Monoclinic FeSnP2O8 from first principles

The starting structure is Materials Project mp-1178211.

VASP relaxed the atoms and the lattice in PBE+U, with PBE PAW potentials (O, P, Fe_pv, Sn_d), a 520 eV cutoff, Gaussian smearing of 0.05 eV, U = 5.3 eV on Fe d and 5×4×2 k-points along the computed cell's own vectors. r2SCAN was run once at that geometry, with no U, from the same starting spins. The spins are collinear and spin–orbit coupling is left out, so no moment has an orbital part. An atom's moment is the part within a sphere round it, so the atoms' moments needn't add up to the cell's. In a test, such moments on V to Ni lay typically 0.2 to 0.4 μB from measured ordered moments. In a test, a search of spin orders like the one below ended with antiparallel spins for three in four known antiferromagnets, and with parallel ones for seven in eight ferromagnets.

Computing times, on virtual CPUs of a shared Intel Xeon server
Method | k-points | Work | Runs | Total CPU time
PBE+U (VASP) | 5×4×2 | 1 cell of 24 atoms, relaxed | 5 | 3.3 h
r2SCAN (VASP) | 5×4×2 | 1 cell of 24 atoms, fixed geometry | 1 | 70 min
A total includes any relaxation, mostly from another method's geometry, and further runs for band edges, spin states, other properties or references, whose cells and meshes can differ.

The PBE+U formation energy is against the pure elements, each relaxed by the same method but with no U on Fe. It includes the fitted corrections of Wang et al. (2021) that the Materials Project uses: −0.687 eV for each O and −2.256 eV for each Fe. In a test on known compounds, such values lay typically 0.05 eV per atom from measured enthalpies, and over 0.18 in one case of ten. It doesn't show whether the crystal is stable against other compounds.

The crystal is monoclinic (P21/m). Its 24-atom cell in extended XYZ format, in Å:
24
Lattice="5.0211 0 -0.0395 0 6.0628 0 -0.1036 0 10.0841" pbc="T T T"
O 1.53 1.516 9.496
O 1.407 4.547 8.938
O 3.629 5.773 8.429
O 3.629 3.321 8.429
O 1.304 0.319 6.716
O 1.304 2.712 6.716
O 4.055 1.516 6.317
O 4.219 4.547 5.541
O 0.699 1.516 4.504
O 0.862 4.547 3.727
O 3.614 5.744 3.329
O 3.614 3.351 3.329
O 1.289 2.742 1.615
O 1.289 0.289 1.615
O 3.511 1.516 1.107
O 3.388 4.547 0.549
P 2.904 4.547 9.126
P 0.541 1.516 6.003
P 4.377 4.547 4.042
P 2.014 1.516 0.919
Fe 0.22 4.547 7.306
Fe 4.697 1.516 2.739
Sn 2.711 1.516 7.828
Sn 2.206 4.547 2.216

Spin moments in μB, in the same order of atoms:
PBE+U: 0.00 0.02 0.01 0.01 0.01 0.01 0.00 0.02 −0.02 0.00 −0.01 −0.01 −0.01 −0.01 −0.02 0.00 0.00 0.00 0.00 0.00 3.76 −3.76 0.00 0.00
r2SCAN: 0.00 0.04 0.02 0.02 0.02 0.02 0.00 0.04 −0.04 0.00 −0.02 −0.02 −0.02 −0.02 −0.04 0.00 0.01 0.00 0.00 −0.01 3.68 −3.68 0.00 0.00

Property | Method and value
Net spin moment of the 24-atom cell | PBE+U gives 0.00 μB, r2SCAN gives 0.00 μB
Formation energy | PBE+U gives −2.389 eV/atom
Volume | PBE+U gives 12.79 Å³ per atom

In PBE+U the state given has antiparallel spins that cancel, and a gap at the computed k-points. Its spins started with sizes of 5 μB on Fe. The crystal was first relaxed from a start with parallel spins, and one other pattern of signs was then tried at that geometry. That lay 1 meV per atom of Fe below the first state, so it was relaxed in its turn and is the one given. The first had parallel spins, with a net moment of 8.00 μB for this cell. So small a difference leaves the true order open. The relaxation kept the symmetry of the atoms and their starting spins. Any distortions of under 0.02 Å were then averaged out.